Relaxed structures: TaNbC2

In TaNbC2, every Ta atom was replaced by Al or Ti. Each began in the structure of TaNbC2, and the atoms and the lattice relaxed within its symmetry.

TiNbC2 (R-3m), relaxed in PBE (VASP):
{"group": "R-3m", "cell": {"a": 3.122, "c": 15.26}, "sites": [["C", "6c", 0, 0, 0.2518], ["Nb", "3b", 0, 0, 0.5], ["Ti", "3a", 0, 0, 0]]}
